Relaxed structures: CuSb4AlTe8

Sheets with different numbers of (100) layers were taken from layered CuSb4AlTe8, stacked as in the bulk. Indices refer to the conventional cell of the ordered crystal (C2/m). On the hexagonal axes of the simpler crystal in which Al and Cu aren't told apart, (100) is of the type {0001}. Each sheet stands free in vacuum, and its atoms and in-plane lattice relaxed.

A sheet of CuSb4AlTe8 (C2/m), 1 layer, relaxed in rev-vdW-DF2 (Quantum ESPRESSO):
14
Lattice="4.2236 0 0 0 7.2621 0 0 0 23.6846" pbc="T T F"
Te 2.112 3.621 6.531
Te 0 7.205 6.483
Sb 2.112 1.212 8.106
Sb 0 4.819 8.371
Te 0 2.369 10.349
Te 2.112 6.021 10.375
Cu 0 0 11.842
Al 2.112 3.631 11.842
Te 2.112 1.242 13.309
Te 0 4.893 13.335
Sb 0 2.443 15.313
Sb 2.112 6.051 15.579
Te 0 0.057 17.202
Te 2.112 3.641 17.153

A sheet of CuSb4AlTe8 (C2/m), 2 layers, relaxed in rev-vdW-DF2 (Quantum ESPRESSO):
28
Lattice="4.2346 0 0 0 7.2941 0 0 0 37.0705" pbc="T T F"
Te 0 7.239 6.511
Te 2.117 3.637 6.563
Sb 2.117 1.204 8.127
Sb 0 4.83 8.388
Te 0 2.381 10.353
Te 2.117 6.047 10.393
Al 2.117 3.628 11.846
Cu 0 7.274 11.823
Te 2.117 1.212 13.306
Te 0 4.879 13.343
Sb 0 2.437 15.294
Sb 2.117 6.046 15.559
Te 0 0.024 17.2
Te 2.117 3.619 17.156
Te 2.117 1.16 19.87
Te 0 4.86 19.915
Sb 0 2.432 21.511
Sb 2.117 6.041 21.777
Te 2.117 3.599 23.727
Te 0 7.267 23.765
Cu 2.117 1.204 25.247
Al 0 4.85 25.225
Te 0 2.432 26.678
Te 2.117 6.098 26.718
Sb 2.117 3.648 28.683
Sb 0 7.275 28.943
Te 0 4.841 30.507
Te 2.117 1.239 30.559
